Relaxed structures from a DFT study of interstitial Al in GeSe (Pnma)

They can include metastable forms and reference structures, such as a clean host or a free molecule. Learned potentials proposed many of the starting structures, and made any amorphous part.

A periodic cell (AlGe24Se24, charge +3), relaxed in r2SCAN+rVV10:
49
Lattice="0 -3.7969 -9.0978 0 -11.3908 0 -10.9665 0 -4.5489" pbc="T T T"
Ge -9.848 -14.359 -13.058
Se -9.297 -12.298 -11.559
Se -9.124 -8.53 -11.526
Se -9.303 -4.772 -11.395
Ge -6.806 -12.288 -10.653
Ge -6.867 -4.682 -10.682
Ge -6.307 -8.44 -10.563
Ge -1.445 -12.285 -9.668
Ge -1.423 -8.667 -9.615
Ge -1.326 -4.957 -9.339
Se -3.93 -12.565 -9.248
Se -7.086 -10.357 -9.02
Se -3.943 -8.616 -9.042
Se -7.018 -6.559 -8.96
Se -3.835 -4.806 -8.989
Se -7.258 -2.781 -9.038
Ge -9.517 -6.586 -8.507
Ge -9.726 -2.865 -8.42
Ge -10.037 -10.402 -8.185
Ge -4.827 -10.681 -7.7
Ge -4.107 -6.741 -7.274
Ge -4.099 -2.875 -7.334
Se -1.516 -6.614 -6.864
Se -9.254 -4.726 -6.786
Se -1.554 -2.844 -6.766
Se -9.353 -12.365 -6.745
Se -9.356 -8.4 -6.745
Se -1.563 -10.435 -6.471
Ge -6.855 -8.41 -6.379
Ge -6.853 -12.376 -6.312
Ge -6.697 -4.682 -6.243
Ge -0.216 -8.406 -5.516
Ge -0.318 -12.41 -5.433
Ge -1.214 -4.728 -5.101
Se -7.34 -10.386 -4.749
Se -7.104 -6.598 -4.593
Se -7.06 -2.799 -4.561
Se -3.707 -4.721 -4.494
Se -4.101 -12.288 -4.354
Se -4.147 -8.598 -4.446
Al -2.621 -10.411 -4.293
Ge -9.61 -6.572 -4.204
Ge -9.544 -2.827 -4.086
Ge -5.433 -10.424 -3.086
Ge -4.158 -6.59 -2.803
Ge -4.068 -2.893 -2.72
Se -1.344 -10.494 -2.265
Se -1.704 -6.681 -2.291
Se -1.579 -2.88 -2.097

A periodic cell (AlGe24Se24, charge +1), relaxed in r2SCAN+rVV10:
49
Lattice="0 -3.7969 -9.0978 0 -11.3908 0 -10.9665 0 -4.5489" pbc="T T T"
Se -9.361 -12.357 -11.458
Se -9.355 -8.55 -11.472
Se -9.389 -4.776 -11.453
Ge -6.881 -12.318 -10.9
Ge -6.887 -8.577 -10.933
Ge -6.908 -4.677 -10.921
Ge -1.451 -12.564 -9.463
Ge -1.33 -8.586 -9.533
Ge -1.451 -5.006 -9.287
Se -3.993 -4.769 -9.266
Se -7.211 -10.432 -9.208
Se -7.121 -6.657 -9.222
Se -7.18 -2.828 -9.208
Se -3.965 -12.305 -9.122
Se -3.837 -8.678 -9.041
Ge -9.646 -2.877 -8.583
Ge -9.608 -10.435 -8.502
Ge -9.262 -6.725 -8.159
Ge -4.316 -2.889 -7.565
Ge -4.197 -6.658 -7.512
Ge -4.11 -10.5 -7.29
Se -1.787 -2.821 -7.173
Se -1.704 -6.568 -7.15
Se -9.259 -12.358 -6.905
Se -9.151 -4.732 -6.801
Se -9.084 -8.65 -6.704
Se -1.584 -10.541 -6.578
Ge -6.754 -12.32 -6.26
Ge -6.613 -4.716 -6.177
Ge -6.582 -8.59 -6.107
Ge -1.308 -4.78 -5.338
Ge -1.367 -12.676 -5.229
Se -3.812 -8.627 -4.591
Se -3.739 -4.871 -4.561
Se -7.124 -2.809 -4.563
Se -3.823 -12.544 -4.508
Se -7.108 -10.502 -4.49
Al -1.455 -9.342 -4.465
Se -7.061 -6.635 -4.512
Ge -0.649 -7.012 -4.3
Ge -9.616 -2.872 -4.064
Ge -9.651 -10.462 -4.05
Ge -9.614 -6.668 -4.05
Ge -4.192 -10.578 -2.904
Ge -4.209 -6.755 -2.92
Ge -4.085 -3.034 -2.811
Se -1.68 -10.511 -2.297
Se -1.731 -6.766 -2.109
Se -1.619 -2.957 -2.098

A periodic cell (AlGe24Se24, charge +2, atomic moments summing to 0.6 μB), relaxed in r2SCAN+rVV10:
49
Lattice="0 -3.7969 -9.0978 0 -11.3908 0 -10.9665 0 -4.5489" pbc="T T T"
Se -9.366 -12.357 -11.455
Se -9.355 -8.536 -11.456
Se -9.418 -4.769 -11.431
Ge -6.881 -8.568 -10.953
Ge -6.925 -4.654 -10.963
Ge -6.891 -12.31 -10.914
Ge -1.327 -12.55 -9.622
Ge -1.314 -8.556 -9.498
Se -7.104 -6.624 -9.255
Ge -1.444 -5.021 -9.29
Se -3.984 -4.783 -9.274
Se -7.186 -10.415 -9.221
Se -7.167 -2.83 -9.217
Se -3.82 -12.365 -9.111
Se -3.83 -8.722 -9.082
Ge -9.612 -2.859 -8.583
Ge -9.581 -10.443 -8.543
Ge -9.204 -6.669 -8.151
Ge -4.304 -6.712 -7.573
Ge -4.384 -2.926 -7.564
Ge -4.1 -10.537 -7.317
Se -1.794 -6.634 -7.172
Se -1.834 -2.87 -6.955
Se -9.256 -12.344 -6.911
Se -9.127 -4.695 -6.792
Se -9.108 -8.631 -6.742
Se -1.581 -10.585 -6.578
Ge -6.751 -12.318 -6.255
Ge -6.61 -4.718 -6.153
Ge -6.599 -8.568 -6.121
Ge -1.459 -4.887 -5.423
Ge -1.392 -12.636 -5.087
Se -3.815 -8.612 -4.585
Se -7.133 -2.806 -4.558
Se -3.85 -12.521 -4.463
Se -7.108 -10.474 -4.504
Al -1.482 -9.312 -4.523
Se -7.068 -6.638 -4.488
Se -3.775 -4.884 -4.503
Ge -0.543 -7.02 -4.312
Ge -9.649 -10.462 -4.044
Ge -9.614 -6.66 -4.037
Ge -9.618 -2.861 -4.049
Ge -4.231 -10.543 -2.882
Ge -4.179 -6.797 -2.858
Ge -4.094 -3.006 -2.755
Se -1.672 -10.505 -2.377
Se -1.662 -6.722 -2.13
Se -1.619 -2.948 -2.086

A periodic cell (AlGe24Se24, charge +2, atomic moments summing to 0.6 μB), relaxed in r2SCAN+rVV10:
49
Lattice="0 -3.7969 -9.0978 0 -11.3908 0 -10.9665 0 -4.5489" pbc="T T T"
Se -9.291 -12.268 -11.508
Se -9.273 -4.702 -11.531
Se -9.456 -8.471 -11.438
Ge -6.811 -4.656 -10.861
Ge -6.895 -12.218 -10.733
Ge -7.276 -8.598 -10.475
Ge -1.334 -8.596 -9.64
Ge -1.346 -4.867 -9.542
Se -3.839 -12.359 -9.297
Se -7.209 -2.793 -9.167
Se -3.827 -8.588 -9.144
Se -7.17 -6.595 -9.131
Se -7.401 -10.452 -8.922
Se -3.816 -4.871 -8.943
Ge -9.668 -6.617 -8.516
Ge -9.697 -2.808 -8.536
Ge -9.97 -10.416 -8.262
Ge -4.205 -10.518 -7.545
Ge -4.039 -6.796 -7.339
Ge -4.023 -3.216 -7.017
Se -1.481 -2.791 -7.002
Se -9.248 -4.707 -6.895
Se -9.341 -12.367 -6.76
Se -1.745 -10.451 -6.812
Se -1.529 -6.809 -6.834
Se -9.269 -8.426 -6.742
Ge -6.795 -12.267 -6.306
Ge -6.774 -4.569 -6.325
Ge -6.721 -8.517 -6.238
Ge -0.94 -4.738 -5.395
Ge -1.229 -12.353 -5.217
Ge -1.38 -8.61 -5.052
Se -3.483 -4.768 -4.938
Se -3.707 -12.416 -4.619
Se -7.071 -10.39 -4.573
Se -7.059 -6.456 -4.592
Se -7.058 -2.774 -4.572
Se -3.869 -8.694 -4.313
Ge -9.56 -10.381 -4.126
Ge -9.562 -2.769 -4.14
Ge -9.604 -6.572 -4.048
Ge -3.976 -3.064 -3.136
Ge -5.417 -5.42 -2.864
Ge -4.056 -10.726 -2.798
Al -3.879 -7.32 -2.306
Se -1.582 -6.638 -2.308
Se -1.625 -2.919 -2.231
Se -1.575 -10.561 -2.117
Ge -1.275 -8.537 -0.538

A periodic cell (AlGe24Se24, charge +2, atomic moments summing to 0.6 μB), relaxed in r2SCAN+rVV10:
49
Lattice="0 -3.7969 -9.0978 0 -11.3908 0 -10.9665 0 -4.5489" pbc="T T T"
Ge -9.654 -6.65 -12.994
Se -9.27 -12.303 -11.403
Se -9.245 -8.553 -11.379
Se -9.246 -4.686 -11.361
Ge -6.802 -12.224 -10.809
Ge -6.771 -8.486 -10.726
Ge -6.712 -4.727 -10.68
Ge -1.303 -4.841 -9.535
Se -3.854 -12.263 -9.263
Se -7.137 -10.406 -9.066
Se -3.695 -8.668 -9.119
Se -7.244 -2.751 -9.113
Se -7.158 -6.601 -9.03
Se -3.801 -5.019 -8.925
Ge -9.638 -10.386 -8.552
Ge -9.641 -6.622 -8.497
Ge -10.246 -2.818 -8.21
Ge -5.396 -13.391 -7.668
Ge -4.068 -10.498 -7.441
Ge -4.008 -6.981 -7.321
Se -1.573 -2.885 -6.873
Se -9.499 -12.238 -6.764
Se -1.575 -10.541 -6.794
Se -9.298 -8.521 -6.847
Se -1.469 -6.851 -6.79
Se -9.335 -4.75 -6.779
Al -3.833 -3.751 -6.848
Ge -6.773 -8.476 -6.32
Ge -6.847 -4.7 -6.21
Ge -7.12 -12.319 -6.072
Ge -0.873 -4.85 -5.315
Ge -1.306 -12.402 -5.127
Ge -1.202 -8.693 -5.05
Se -3.561 -4.86 -4.674
Se -7.07 -10.373 -4.552
Se -7.06 -6.613 -4.588
Se -3.761 -12.46 -4.531
Se -3.718 -8.725 -4.458
Se -7.156 -2.825 -4.454
Ge -9.578 -10.395 -3.985
Ge -9.561 -6.62 -4.01
Ge -4.027 -3.019 -2.965
Ge -4.108 -10.605 -2.789
Ge -4.103 -6.87 -2.81
Se -1.575 -6.763 -2.275
Se -1.639 -10.599 -2.166
Se -1.553 -2.971 -2.172
Ge -1.265 -8.668 -0.556
Ge -1.197 -4.948 -0.527

A periodic cell (AlGe48Se48, charge +3), relaxed in r2SCAN+rVV10:
97
Lattice="-10.9665 0 9.0978 10.9665 0 9.0978 0 11.3908 9.0978" pbc="T T T"
Se -1.649 0.934 2.285
Ge -1.406 2.818 4.007
Se 3.746 0.935 4.59
Ge 1.25 0.934 5.05
Ge 1.321 4.841 5.058
Ge -4.709 0.937 5.979
Se 1.673 2.858 6.719
Se -1.521 4.801 6.783
Se 1.644 6.649 6.815
Se -1.595 0.935 7.113
Ge 4.307 2.821 7.521
Ge -0.411 3.007 8.226
Ge -1.346 6.681 8.523
Se -7.33 0.936 8.973
Se 7.068 2.841 9.105
Se 3.917 4.749 9.116
Se -3.845 6.616 9.109
Se 3.889 0.937 9.172
Se -4.114 2.809 9.182
Al -2.638 0.935 9.278
Ge 1.305 8.511 9.645
Ge 1.446 4.734 9.712
Ge -9.886 0.936 9.795
Ge 1.363 0.935 9.806
Ge -5.365 0.934 10.595
Ge 6.808 0.942 10.801
Ge 6.829 4.75 10.815
Ge -4.136 8.515 10.807
Ge -4.105 4.762 10.892
Se -1.348 0.937 11.293
Se -1.603 4.743 11.33
Se -9.447 2.858 11.405
Se 1.715 2.863 11.429
Se 1.64 6.638 11.361
Se -1.634 8.558 11.401
Se 1.523 10.408 11.404
Ge 4.239 2.908 11.926
Ge -6.98 2.834 11.992
Ge -6.795 6.615 11.954
Ge 4.173 6.649 11.952
Ge 3.991 10.428 11.995
Ge -1.351 2.879 13.019
Ge -1.338 6.641 13.073
Ge -1.399 10.452 13.107
Se -3.86 2.815 13.549
Se 3.936 0.939 13.604
Se 7.054 2.877 13.635
Se -3.908 10.392 13.63
Se -7.118 4.727 13.661
Se 3.874 4.757 13.653
Se -3.849 6.647 13.682
Se 7.11 6.619 13.689
Se -7.093 8.503 13.657
Se 3.845 8.534 13.662
Ge 1.362 0.938 14.22
Ge 1.348 4.737 14.193
Ge 1.317 8.425 14.164
Ge -4.1 0.947 15.272
Ge -4.123 4.699 15.301
Ge 6.841 8.573 15.302
Ge 6.892 4.702 15.426
Ge -4.07 8.564 15.417
Se 1.68 10.407 15.819
Se -1.627 0.938 15.895
Se 1.599 2.836 15.896
Se -1.63 4.702 15.912
Se 1.643 6.618 15.918
Se -1.52 8.463 15.886
Se 9.335 8.574 15.909
Ge 4.08 2.912 16.447
Ge -6.888 10.353 16.443
Ge -6.813 6.637 16.478
Ge 4.154 6.625 16.481
Ge 4.328 10.441 16.63
Ge -0.403 10.26 17.322
Ge -1.399 2.825 17.609
Ge -1.353 6.59 17.628
Ge 9.57 10.448 17.611
Se 3.822 4.734 18.19
Se -3.847 6.652 18.216
Se -7.143 8.53 18.185
Se 3.918 8.509 18.219
Se 7.067 10.434 18.198
Se -4.116 10.454 18.283
Ge 1.299 4.75 18.742
Ge 1.447 8.53 18.81
Ge -4.106 8.503 19.998
Se -1.603 8.522 20.43
Se -1.636 4.718 20.508
Se 1.641 6.625 20.456
Se 1.712 10.403 20.526
Ge 4.236 10.356 21.029
Ge -1.36 10.389 22.117
Ge -1.346 6.635 22.183
Se -3.864 10.463 22.654
Ge 1.344 8.53 23.287
Se 1.597 10.43 24.993

A periodic cell (AlGe48Se48, charge +1), relaxed in r2SCAN+rVV10:
97
Lattice="-10.9665 0 9.0978 10.9665 0 9.0978 0 11.3908 9.0978" pbc="T T T"
Se -1.623 0.894 2.272
Ge -1.366 2.773 4.016
Se 3.796 0.937 4.497
Ge 1.301 0.93 5.118
Ge 1.353 4.72 5.062
Ge -4.085 0.911 6.366
Se -1.606 4.883 6.512
Se 1.6 2.848 6.794
Se 1.604 6.613 6.786
Se -1.564 0.906 7.045
Ge 4.088 2.783 7.287
Ge -1.353 6.715 8.294
Se 3.886 0.937 9.042
Al -1.724 2.316 8.98
Se -4.064 2.911 9.022
Se 3.893 4.707 9.028
Se -7.135 0.912 9.074
Se 7.086 2.817 9.139
Se -3.83 6.629 9.065
Ge -0.67 4.518 9.295
Ge -9.646 0.916 9.631
Ge 1.341 8.499 9.62
Ge 1.422 0.938 9.662
Ge 1.683 4.651 10.019
Ge -4.295 0.941 10.729
Ge -4.339 4.798 10.734
Ge 6.857 0.86 10.77
Ge -4.115 8.521 10.757
Ge 6.879 4.69 10.89
Se -1.692 1.077 11.105
Se -9.369 2.82 11.326
Se 1.579 10.393 11.331
Se 1.681 6.622 11.437
Se -1.617 8.524 11.403
Se 1.793 2.74 11.504
Se -1.766 4.77 11.559
Ge -6.879 2.823 11.893
Ge -6.863 6.626 11.881
Ge 4.08 10.418 11.899
Ge 4.232 6.616 12.022
Ge 4.343 2.781 12.111
Ge -1.374 2.736 13.053
Ge -1.335 10.423 13.084
Ge 9.557 6.564 13.205
Ge -1.356 6.752 13.197
Se 7.008 6.665 13.523
Se -3.867 2.856 13.638
Se -7.112 4.726 13.589
Se -7.104 8.504 13.604
Se 3.846 8.546 13.642
Se 3.902 0.861 13.718
Se 7.102 2.774 13.71
Se 3.892 4.72 13.729
Se -3.856 6.654 13.691
Se -3.824 10.434 13.74
Ge 1.369 0.901 14.223
Ge 1.36 4.716 14.231
Ge 1.337 8.537 14.25
Ge 6.766 8.628 15.155
Ge -4.191 0.975 15.317
Ge 6.882 4.78 15.324
Ge -4.121 4.737 15.369
Ge -4.142 8.534 15.411
Se 9.331 8.793 15.399
Se -1.669 1.002 15.904
Se 1.589 2.813 15.927
Se 1.622 6.626 15.922
Se 1.626 10.436 15.929
Se -1.632 4.724 15.958
Se -1.643 8.47 15.992
Ge 4.091 2.809 16.449
Ge -6.867 6.668 16.434
Ge 4.14 6.637 16.46
Ge -6.819 10.401 16.495
Ge 4.146 10.413 16.453
Ge 9.63 10.385 17.403
Ge -1.392 2.826 17.661
Ge -1.377 6.579 17.698
Ge -1.403 10.285 17.765
Se 3.836 4.73 18.147
Se 7.143 10.377 18.132
Se -7.119 8.492 18.184
Se 3.869 8.533 18.169
Se -3.931 10.379 18.209
Se -3.869 6.596 18.295
Ge 1.33 4.738 18.735
Ge 1.364 8.54 18.732
Ge -4.092 8.509 20.007
Se 1.611 6.638 20.429
Se 1.637 10.446 20.437
Se -1.605 4.675 20.548
Se -1.621 8.546 20.543
Ge 4.145 10.42 21.027
Ge -1.44 10.321 22.368
Se -3.986 10.581 22.581
Ge 1.361 8.511 23.28
Se 1.636 10.383 25.014

A periodic cell (AlGe48Se48, charge +2, atomic moments summing to 0.6 μB), relaxed in r2SCAN+rVV10:
97
Lattice="-10.9665 0 9.0978 10.9665 0 9.0978 0 11.3908 9.0978" pbc="T T T"
Se -1.599 0.879 2.272
Ge -1.344 2.743 4.013
Se 3.829 0.915 4.528
Ge 1.323 0.917 5.145
Ge 1.393 4.696 5.074
Ge -4.084 0.878 6.361
Se -1.639 4.781 6.508
Se 1.616 2.835 6.827
Se 1.621 6.589 6.798
Se -1.547 0.87 7.065
Ge 4.107 2.759 7.307
Ge -1.408 6.588 8.182
Al -1.69 2.241 9.021
Se 3.929 4.692 9.047
Se -3.818 6.638 9.017
Se -7.099 0.894 9.093
Se 3.902 0.918 9.065
Se 7.12 2.809 9.145
Se -4.016 2.865 9.057
Ge -0.571 4.438 9.307
Ge 1.37 8.492 9.633
Ge -9.609 0.899 9.653
Ge 1.444 0.914 9.672
Ge 1.75 4.666 10.068
Ge -4.315 4.789 10.706
Ge -4.309 0.896 10.757
Ge 6.874 0.872 10.794
Ge -4.093 8.52 10.761
Ge 6.903 4.67 10.892
Se -1.685 1.023 11.182
Se 1.612 10.373 11.348
Se -9.343 2.804 11.351
Se -1.591 8.524 11.389
Se 1.803 2.73 11.514
Se -1.729 4.782 11.507
Se 1.709 6.628 11.467
Ge -6.861 2.801 11.922
Ge -6.841 6.607 11.902
Ge 4.108 10.399 11.934
Ge 4.369 2.765 12.125
Ge 4.271 6.612 12.056
Ge -1.343 2.763 13.055
Ge -1.303 10.41 13.084
Ge 9.567 6.506 13.226
Ge -1.316 6.756 13.179
Se -3.83 2.846 13.633
Se -7.078 4.708 13.615
Se 7.022 6.641 13.573
Se -7.083 8.48 13.628
Se 3.924 0.848 13.733
Se 7.111 2.731 13.701
Se 3.916 4.701 13.745
Se -3.82 6.627 13.675
Se 3.877 8.533 13.68
Se -3.797 10.412 13.737
Ge 1.399 0.88 14.247
Ge 1.381 4.694 14.25
Ge 1.363 8.518 14.275
Ge 6.791 8.586 15.228
Ge -4.137 0.958 15.326
Ge 6.825 4.721 15.31
Ge -4.098 4.725 15.366
Ge -4.116 8.502 15.397
Se 9.365 8.704 15.608
Se -1.624 0.971 15.916
Se 1.614 2.793 15.944
Se -1.605 4.701 15.947
Se 1.633 6.603 15.943
Se -1.615 8.454 15.988
Se 1.641 10.42 15.956
Ge -6.85 6.654 16.449
Ge 4.113 2.789 16.463
Ge 4.144 6.616 16.476
Ge -6.796 10.383 16.507
Ge 4.158 10.394 16.471
Ge 9.649 10.424 17.513
Ge -1.354 2.817 17.658
Ge -1.34 6.556 17.681
Ge -1.37 10.246 17.768
Se 3.872 4.704 18.164
Se -7.097 8.479 18.201
Se 3.896 8.513 18.186
Se -3.901 10.345 18.231
Se 7.152 10.39 18.158
Se -3.837 6.568 18.294
Ge 1.391 8.508 18.75
Ge 1.36 4.719 18.761
Ge -4.097 8.468 19.997
Se 1.656 10.423 20.45
Se 1.633 6.613 20.459
Se -1.578 4.658 20.56
Se -1.603 8.475 20.564
Ge 4.164 10.397 21.052
Ge -1.381 10.261 22.301
Se -3.903 10.517 22.638
Ge 1.381 8.499 23.3
Se 1.655 10.367 25.037

A periodic cell (AlGe24Se24, charge +3), relaxed in r2SCAN+rVV10:
49
Lattice="0 -3.7969 -9.0978 0 -11.3908 0 -10.9665 0 -4.5489" pbc="T T T"
Ge -9.687 -14.182 -12.99
Se -9.328 -8.538 -11.474
Se -9.264 -12.278 -11.361
Se -9.325 -4.714 -11.423
Ge -6.82 -8.406 -10.867
Ge -6.818 -12.376 -10.725
Ge -6.869 -4.634 -10.738
Ge -1.213 -8.59 -9.592
Ge -1.318 -12.286 -9.483
Ge -1.338 -4.879 -9.48
Se -3.826 -12.464 -9.089
Se -6.808 -10.392 -9.104
Se -3.744 -8.57 -9.102
Se -7.139 -6.603 -9.117
Se -3.884 -4.81 -9.096
Se -7.212 -2.79 -9.006
Ge -9.63 -6.613 -8.621
Ge -9.692 -2.905 -8.576
Ge -10.888 -10.477 -8.272
Ge -4.313 -10.492 -7.53
Ge -4.087 -6.697 -7.444
Ge -4.186 -2.951 -7.401
Al -8.084 -10.433 -7.106
Se -9.567 -8.583 -6.968
Se -9.612 -12.26 -6.933
Se -9.262 -4.748 -6.853
Se -1.778 -10.49 -6.849
Se -1.633 -6.631 -6.824
Se -1.72 -2.905 -6.761
Ge -6.751 -4.718 -6.264
Ge -5.837 -12.523 -5.891
Ge -5.855 -8.309 -5.949
Ge -1.318 -8.572 -5.263
Ge -1.421 -12.346 -5.211
Ge -1.262 -4.77 -5.052
Se -7.118 -10.408 -4.869
Se -6.993 -6.561 -4.527
Se -6.991 -2.89 -4.491
Se -3.811 -8.564 -4.378
Se -3.719 -4.819 -4.407
Se -3.839 -12.411 -4.3
Ge -9.505 -6.694 -4.082
Ge -9.543 -2.814 -4.072
Ge -4.288 -10.442 -2.688
Ge -4.116 -6.619 -2.666
Ge -4.096 -3.049 -2.619
Se -1.63 -6.691 -2.157
Se -1.592 -2.889 -2.16
Se -1.787 -10.485 -2.02

A periodic cell (AlGe48Se48, charge +3), relaxed in r2SCAN+rVV10:
97
Lattice="-10.9665 0 9.0978 10.9665 0 9.0978 0 11.3908 9.0978" pbc="T T T"
Se -1.579 0.946 2.232
Ge -1.225 2.827 3.902
Se 3.849 0.948 4.569
Ge 1.382 0.95 5.186
Ge 1.351 4.708 5.161
Ge -4.251 0.942 6.33
Se -1.749 0.949 6.782
Se -1.642 4.757 6.82
Se 1.628 6.658 6.787
Se 1.607 2.824 6.915
Ge 4.12 2.886 7.426
Ge -1.505 2.853 8.484
Ge -1.32 6.65 8.528
Se -7.119 0.949 9.079
Se 4.154 0.941 9.137
Se -3.966 2.869 9.079
Se 7.19 2.866 9.061
Se 3.874 4.743 9.133
Se -3.856 6.647 9.14
Ge -9.636 0.949 9.649
Ge 1.376 4.771 9.559
Ge 1.355 8.531 9.646
Ge 0.122 0.943 9.881
Ge -4.393 0.942 10.692
Ge 6.881 0.937 10.699
Ge 6.95 4.728 10.766
Ge -4.007 8.555 10.771
Ge -4.175 4.758 10.856
Al 2.882 0.943 11.147
Se 1.398 2.816 11.272
Se 1.618 6.628 11.346
Se -9.378 2.843 11.355
Se -1.658 4.748 11.387
Se -1.558 8.531 11.374
Se 1.582 10.445 11.356
Se -1.835 0.954 11.51
Ge -6.846 6.563 11.917
Ge 4.118 6.731 11.907
Ge 4.074 10.464 11.95
Ge -6.884 2.828 11.955
Ge 5.055 3.13 12.204
Ge -1.217 10.451 12.992
Ge -1.332 6.627 13.101
Ge -1.398 2.928 13.152
Se 3.862 0.949 13.366
Se 7.121 6.662 13.646
Se 3.848 8.583 13.65
Se -3.886 2.837 13.689
Se 7.124 2.873 13.745
Se -7.119 4.706 13.654
Se 3.976 4.868 13.673
Se -3.844 6.617 13.651
Se -6.998 8.421 13.681
Se -3.84 10.403 13.751
Ge 1.412 4.714 14.14
Ge 1.262 0.945 14.249
Ge 1.351 8.574 14.254
Ge -4.098 0.944 15.404
Ge -4.126 4.734 15.382
Ge 6.802 4.862 15.412
Ge -4.171 8.411 15.414
Ge 6.837 8.547 15.375
Se -1.57 0.948 15.91
Se 1.627 2.85 15.884
Se -1.599 4.763 15.914
Se 1.63 6.624 15.88
Se -1.643 8.529 15.92
Se 9.369 8.526 15.905
Se 1.599 10.461 16.011
Ge 4.115 2.849 16.472
Ge -6.826 6.642 16.489
Ge 4.143 6.645 16.491
Ge -6.85 10.44 16.472
Ge 4.113 10.391 16.514
Ge -1.257 2.862 17.598
Ge -1.315 6.641 17.636
Ge -1.491 10.432 17.578
Ge 9.713 10.422 17.595
Se 3.858 4.732 18.171
Se -3.854 6.633 18.235
Se 3.878 8.541 18.229
Se -7.103 8.557 18.17
Se -3.955 10.415 18.17
Se 7.197 10.411 18.153
Ge 1.38 8.508 18.658
Ge 1.351 4.756 18.75
Ge -4.171 8.525 19.948
Se 1.394 10.459 20.371
Se -1.572 4.748 20.476
Se 1.622 6.659 20.452
Se -1.658 8.544 20.483
Ge 5.056 10.171 21.314
Ge -1.334 6.66 22.197
Ge -1.399 10.371 22.247
Se -3.887 10.445 22.781
Ge 1.413 8.575 23.242
Se 1.626 10.438 24.985

A periodic cell (AlGe24Se24, charge +1), relaxed in r2SCAN+rVV10:
49
Lattice="0 -3.7969 -9.0978 0 -11.3908 0 -10.9665 0 -4.5489" pbc="T T T"
Se -9.394 -12.418 -11.519
Se -9.294 -8.501 -11.481
Se -9.464 -4.798 -11.499
Ge -6.988 -4.709 -10.975
Ge -6.931 -12.303 -10.895
Ge -6.754 -8.566 -10.832
Ge -10.875 -7.309 -9.877
Ge -1.419 -8.639 -9.544
Ge -1.479 -5.01 -9.268
Se -4.012 -4.722 -9.283
Se -7.233 -10.428 -9.165
Se -7.018 -6.639 -9.203
Se -7.231 -2.862 -9.248
Se -3.803 -12.344 -9.132
Se -3.928 -8.699 -9.066
Ge -9.652 -2.903 -8.548
Ge -9.638 -10.46 -8.429
Ge -9.186 -6.838 -8.164
Ge -4.426 -6.649 -7.588
Ge -4.315 -2.878 -7.536
Ge -4.118 -10.549 -7.331
Se -1.929 -6.571 -7.172
Se -1.843 -2.869 -6.881
Se -9.224 -12.406 -6.838
Se -9.17 -4.803 -6.833
Se -1.616 -10.574 -6.588
Se -9.112 -8.707 -6.57
Ge -6.682 -12.355 -6.236
Ge -6.633 -4.771 -6.189
Ge -6.569 -8.583 -6.059
Ge -1.403 -4.836 -5.352
Ge -1.403 -12.577 -5.07
Al -1.416 -9.184 -4.573
Se -3.76 -8.516 -4.591
Se -7.096 -2.863 -4.573
Se -6.976 -10.512 -4.45
Se -7.121 -6.631 -4.475
Se -3.81 -4.809 -4.528
Se -3.852 -12.47 -4.44
Ge -9.538 -10.504 -4.178
Ge -9.584 -2.851 -4.156
Ge -9.689 -6.744 -4.07
Ge -4.178 -10.454 -2.887
Ge -4.099 -6.701 -2.829
Ge -4.119 -2.982 -2.767
Se -1.614 -10.414 -2.428
Se -1.618 -6.644 -2.243
Se -1.655 -2.932 -2.06
Ge -1.319 -8.576 -0.641

A periodic cell (AlGe24Se24, charge +1), relaxed in r2SCAN+rVV10:
49
Lattice="0 -3.7969 -9.0978 0 -11.3908 0 -10.9665 0 -4.5489" pbc="T T T"
Se -9.123 -12.304 -11.488
Se -9.319 -4.722 -11.463
Se -9.299 -8.535 -11.432
Ge -6.786 -8.414 -10.936
Ge -6.829 -4.671 -10.855
Ge -6.608 -12.349 -10.822
Ge -10.515 -10.647 -10.034
Ge -1.369 -12.338 -9.47
Ge -1.332 -8.593 -9.47
Ge -1.27 -4.76 -9.541
Se -6.915 -10.382 -9.27
Se -7.092 -6.576 -9.172
Se -3.904 -12.409 -9.055
Se -3.877 -8.525 -9.085
Se -7.131 -2.808 -9.136
Se -3.765 -4.781 -9.033
Ge -9.52 -6.638 -8.516
Ge -9.576 -2.809 -8.445
Al -9.016 -10.478 -8.082
Ge -4.623 -10.461 -7.495
Ge -4.194 -6.675 -7.368
Ge -4.188 -2.912 -7.364
Se -2.205 -10.437 -6.876
Se -9.068 -8.465 -6.782
Se -9.175 -4.732 -6.825
Se -9.05 -12.396 -6.662
Se -1.71 -6.66 -6.702
Se -1.683 -2.876 -6.712
Ge -6.679 -4.677 -6.184
Ge -6.556 -8.473 -6.13
Ge -6.502 -12.338 -6.006
Ge -1.573 -12.262 -5.256
Ge -1.481 -8.649 -5.183
Ge -1.287 -4.767 -4.99
Se -7.045 -10.378 -4.464
Se -6.975 -6.56 -4.499
Se -3.728 -4.794 -4.365
Se -7.021 -2.865 -4.404
Se -3.837 -12.403 -4.293
Se -3.823 -8.57 -4.344
Ge -9.604 -10.476 -4.084
Ge -9.467 -6.61 -4.098
Ge -9.56 -2.8 -4.077
Ge -4.03 -6.675 -2.66
Ge -4.054 -10.467 -2.608
Ge -4.018 -2.967 -2.604
Se -1.569 -10.446 -2.09
Se -1.565 -6.681 -2.092
Se -1.526 -2.88 -2.107
